Ir5NiIn2C2 (P4/mbm)

The starting structure is that of Mg2Ir5ZnB2 (P4/mbm), with Zn replaced by Ni, B replaced by C, and Mg replaced by In.

VASP relaxed the atoms and the lattice in PBE, with PBE PAW potentials (C, Ni_pv, In_d, Ir), a 520 eV cutoff, Gaussian smearing of 0.1 eV and 3×3×9 k-points along the computed cell's own vectors. The spins are collinear and spin–orbit coupling is left out, so no moment has an orbital part. An atom's moment is the part within a sphere round it, so the atoms' moments needn't add up to the cell's.

Computing times, on virtual CPUs of a shared server
Method | k-points | Work | Runs | Total CPU time
PBE (VASP) | 3×3×9 | 1 cell of 20 atoms, relaxed | 4 | 92 min
A total includes any relaxation, mostly from another method's geometry, and further runs for band edges, spin states, other properties or references, whose cells and meshes can differ.

A machine-learned potential finds that the relaxed structure, once disturbed, distorts and gains about 109 meV per atom or more. The PBE formation energy is against the pure elements, each relaxed by the same method, and has no fitted corrections. In a test on known compounds, such values lay typically 0.05 eV per atom from measured enthalpies, and over 0.18 in one case of ten.

Property | Method and value
Net spin moment of the 20-atom cell | PBE gives 0.00 μB
Formation energy | PBE gives 0.450 eV/atom
Volume | PBE gives 13.56 Å³ per atom

In PBE the state given has no atom with a moment of 0.1 μB or more, and no gap or one of under 0.1 eV. Its spins started with sizes of 1.5 μB on Ni. The crystal was first relaxed from a start with parallel spins, and one other pattern of signs was then tried at that geometry. That ended with much the same moments as the first. An order that wasn't tried may lie lower. The relaxation kept the symmetry of the atoms and their starting spins. Any distortions of under 0.02 Å were then averaged out.

As the formation energy is positive, the crystal is unstable against its elements in this method.

The crystal is tetragonal (P4/mbm). Its 20-atom cell in JSON:
{"lattice_angstrom": [[9.8069, 0.0, 0.0], [0.0, 9.8069, 0.0], [0.0, 0.0, 2.8194]], "species": ["C", "C", "C", "C", "Ni", "Ni", "In", "In", "In", "In", "Ir", "Ir", "Ir", "Ir", "Ir", "Ir", "Ir", "Ir", "Ir", "Ir"], "fractional": [[0.1233, 0.6233, 0.0], [0.8767, 0.3767, 0.0], [0.3767, 0.1233, 0.0], [0.6233, 0.8767, 0.0], [0.5, 0.5, 0.0], [0.0, 0.0, 0.0], [0.3077, 0.8077, 0.0], [0.6923, 0.1923, 0.0], [0.1923, 0.3077, 0.0], [0.8077, 0.6923, 0.0], [0.5448, 0.7252, 0.5], [0.4552, 0.2748, 0.5], [0.9552, 0.2252, 0.5], [0.0448, 0.7748, 0.5], [0.7748, 0.9552, 0.5], [0.2252, 0.0448, 0.5], [0.2748, 0.5448, 0.5], [0.7252, 0.4552, 0.5], [0.0, 0.5, 0.5], [0.5, 0.0, 0.5]]}

Spin moments in μB, in the same order of atoms:
PBE: 0.00 0.00 0.00 0.00 0.00 0.00 0.00 0.00 0.00 0.00 0.00 0.00 0.00 0.00 0.00 0.00 0.00 0.00 0.00 0.00